Crystal record: HfPt5Al (P4/mmm)

The starting structure is a calculated one from the Alexandria database (agm005801433).

How was it computed?
Structure relaxed by r2SCAN in our DFT code. Relaxed separately: PBEsol (our DFT code).

Computing times, on virtual CPUs of a shared AMD EPYC server
Method | k-points | One run
r2SCAN (our DFT code) | 10×10×5 | 48 s on 1 CPU
PBEsol (our DFT code) | 10×10×5 | 43 s on 1 CPU
rSCAN (GPAW) | 10×10×5 | not given
M11-L (VASP) | 10×10×5 | not given
HSE06 (our DFT code) | 8×8×4 | 62 s on 4 CPUs
HSE12s (our DFT code) | 8×8×4 | 60 s on 4 CPUs
One run is the wall time to compute the 7-atom cell from scratch, at fixed geometry with those k-points, plus any analysis of its bands, orbitals and charges, which differs between methods.

The resistivity is only the part that phonons cause in a perfect, ordered crystal, by the Boltzmann equation with harmonic phonons and no thermal expansion. In tests, half of 74 compounds measured 1.1 to 2 times r2SCAN's value, or 1.2 to 2.1 times PBEsol's, in part from their defects. A quarter measured more, carbides often several times as much, and a few about a third less than was computed. Spin-orbit coupling is left out, and can matter with Hf or Pt: in tests with Ta, W, Re, Ir and Pt, leaving it out put the resistivity 4 to 36% low. The mean over directions is the inverse of the mean conductivity, and is near a polycrystal's value.

What does the calculation predict?
Property | Method and value
Formation energy (eV/atom) | r2SCAN gives −1.030, PBEsol gives −0.948
Volume per atom (Å³) | r2SCAN gives 16.13, PBEsol gives 15.91
Resistivity from phonons at 300 K (mean over directions), in μΩ cm | r2SCAN gives 8.89, PBEsol gives 9.77
Bulk modulus (GPa) | PBEsol gives 219

It has no band gap in r2SCAN, and the states at the Fermi level are mainly Pt d. It has none in HSE06 or HSE12s either.

What is known of its stability?
At 0 K, r2SCAN finds no imaginary vibration in a supercell of 126 atoms.

Where are the atoms?
The crystal is tetragonal (P4/mmm). Its primitive cell in extended XYZ format, in Å:
7
Lattice="3.9952 0 0 0 3.9952 0 0 0 7.0743" pbc="T T T"
Al 1.998 1.998 3.537
Hf 0 0 0
Pt 1.998 1.998 0
Pt 0 1.998 2.006
Pt 0 1.998 5.069
Pt 1.998 0 2.006
Pt 1.998 0 5.069